Relaxed structures: Fe8Al3

Films of Fe8Al3 with (10-11) faces were cut to different thicknesses. Each has the bulk's composition, and bare surfaces. Indices refer to the conventional cell of the ordered crystal (R-3m). On the cubic axes of the simpler crystal in which Al and Fe aren't told apart, (10-11) is of the type {833}. The in-plane lattice was held at the bulk's, and all atoms relaxed.

The (10-11) surface of Fe8Al3 (R-3m), 3.4 Å film, spin-polarized, relaxed in PBEsol:
11
Lattice="9.3448 0 0 -0.863 3.9223 0 0 0 16.1169" pbc="T T F"
Al 3.646 0.802 6.587
Fe 1.265 0.278 7.029
Fe 7.146 3.628 7.12
Fe 4.703 3.091 7.358
Fe 2.448 2.595 7.821
Al 0 2.056 8.058
Fe 6.897 1.518 8.296
Fe 4.642 1.021 8.759
Fe 2.199 0.484 8.997
Fe 8.08 3.834 9.088
Al 5.699 3.31 9.53

The (10-11) surface of Fe8Al3 (R-3m), 6.9 Å film, spin-polarized, relaxed in PBEsol:
22
Lattice="9.3448 0 0 -0.863 3.9223 0 0 0 19.5669" pbc="T T F"
Al 3.705 0.815 6.551
Fe 1.328 0.292 6.945
Fe 7.239 3.649 7.275
Fe 4.732 3.097 7.461
Fe 2.327 2.568 7.643
Al -0.078 2.039 7.964
Fe 6.871 1.512 8.264
Fe 4.649 1.023 8.706
Fe 2.191 0.482 9.072
Fe 8.314 3.885 9.306
Al 5.961 3.368 9.659
Al 3.384 2.801 9.908
Fe 1.031 2.283 10.261
Fe 8.016 1.764 10.495
Fe 5.559 1.223 10.86
Fe 3.337 0.734 11.303
Al 0.941 0.207 11.602
Fe 7.017 3.6 11.924
Fe 4.613 3.071 12.106
Fe 2.106 2.519 12.292
Fe 8.88 1.954 12.622
Al 6.503 1.431 13.016

The (10-11) surface of Fe8Al3 (R-3m), 10.3 Å film, spin-polarized, relaxed in PBEsol:
33
Lattice="9.3448 0 0 -0.863 3.9223 0 0 0 23.0168" pbc="T T F"
Al 3.691 0.812 6.595
Fe 1.303 0.287 6.906
Fe 7.213 3.643 7.263
Fe 4.707 3.092 7.465
Fe 2.304 2.563 7.64
Al -0.082 2.038 7.959
Fe 6.888 1.516 8.297
Fe 4.659 1.025 8.75
Fe 2.174 0.478 9.055
Fe 8.293 3.881 9.286
Al 5.929 3.361 9.635
Al 3.363 2.796 9.922
Fe 1.033 2.283 10.235
Fe 8.044 1.77 10.567
Fe 5.574 1.226 10.926
Fe 3.249 0.715 11.217
Al 0.863 0.19 11.508
Fe 6.959 3.587 11.799
Fe 4.634 3.076 12.091
Fe 2.164 2.532 12.45
Fe -0.17 2.019 12.782
Al 6.845 1.506 13.095
Al 4.279 0.942 13.382
Fe 1.915 0.421 13.731
Fe 8.034 3.824 13.961
Fe 5.549 3.277 14.266
Fe 3.32 2.787 14.72
Al 0.945 2.264 15.058
Fe 7.904 1.739 15.377
Fe 5.501 1.21 15.552
Fe 2.995 0.659 15.754
Fe 0.423 0.093 16.11
Al 6.517 3.49 16.422
